Relaxed structures: Sn3Ge3N8

One point defect at a time was put into Sn3Ge3N8: N vacancy (next to 2 Ge and 1 Sn); N vacancy (next to 3 Sn); Ge vacancy. The perfect cell has 28 atoms. Its lattice was held, and the atoms relaxed.

A neutral N vacancy (next to 2 Ge and 1 Sn) in Sn3Ge3N8 (R3), 28-atom cell, spin-polarized, relaxed in PBE (VASP):
27
Lattice="0 -5.88 -4.2078 5.0922 -2.94 4.2078 -5.0922 -2.94 4.2078" pbc="T T T"
N -0.114 -5.816 -3.789
N 0.032 -5.855 -0.783
Sn -1.34 -7.31 -0.606
Sn 1.978 -6.27 -0.546
Sn -0.577 -3.948 -0.541
Ge 1.198 -1.358 0.609
N -2.63 -7.152 1.01
N 2.235 -7.595 1.052
N 0.292 -2.981 1.079
Sn -0.491 -9.907 1.575
Sn -3.076 -3.652 1.783
N -2.537 -10.107 1.909
N -2.404 -1.623 1.883
N 0.053 -5.886 2.37
Ge -1.85 -6.211 2.477
Ge 0.653 -4.058 2.629
Ge 1.283 -7.342 2.692
N 2.462 -4.091 3.138
N 0.28 -8.881 3.191
N -2.345 -7.294 3.928
N -0.348 -3.205 3.922
N 2.523 -7.143 4.025
Ge 0.623 -9.906 4.759
Ge 3.098 -3.331 4.767
N 0.132 -5.919 5.549
Sn -1.346 -7.242 5.732
N -0.101 -8.865 6.123

A neutral N vacancy (next to 3 Sn) in Sn3Ge3N8 (R3), 28-atom cell, relaxed in PBE (VASP):
{"group": "R3", "cell": {"a": 10.184, "c": 12.623}, "sites": [["Ge", "9b", 0.1613, 0.459, 0.7088], ["Ge", "9b", 0.1659, 0.4584, 0.2106], ["N", "3a", 0, 0, 0.0341], ["N", "3a", 0, 0, 0.5208], ["N", "3a", 0, 0, 0.7734], ["N", "9b", 0.1393, 0.3453, 0.5839], ["N", "9b", 0.1462, 0.3507, 0.0825], ["N", "9b", 0.1513, 0.7991, 0.3156], ["N", "9b", 0.1642, 0.8058, 0.8183], ["Sn", "9b", 0.1629, 0.7117, 0.4591], ["Sn", "9b", 0.1853, 0.7118, 0.9564]]}

A neutral Ge vacancy in Sn3Ge3N8 (R3), 28-atom cell, spin-polarized, relaxed in PBE (VASP):
27
Lattice="0 -5.88 -4.2078 5.0922 -2.94 4.2078 -5.0922 -2.94 4.2078" pbc="T T T"
N 0.005 -5.967 -3.96
N 0.094 -5.915 -1.007
Sn -1.366 -7.234 -0.531
Sn 1.99 -6.402 -0.543
Sn -0.475 -4.093 -0.345
N -2.413 -4.626 0.051
Ge -4.584 -7.098 0.632
N 2.577 -7.557 1.03
N -2.696 -7.04 1.082
N 0.415 -2.958 1.121
Sn -0.422 -9.809 1.634
Sn 3.748 -4.388 1.566
N -2.481 -9.875 1.788
N 4.74 -6.149 1.982
N -0.323 -5.492 2.044
Ge -1.955 -6.146 2.659
Ge 0.589 -3.979 2.698
N -2.981 -4.658 3.133
N 2.446 -4.188 3.176
N 0.186 -8.917 3.383
N -2.267 -7.46 3.954
N -0.056 -2.92 4.091
Ge 3.215 -3.344 4.721
Ge -3.793 -4.376 4.766
N -0.018 -5.858 5.302
Sn 1.9 -6.361 5.701
N 2.658 -4.476 6.12
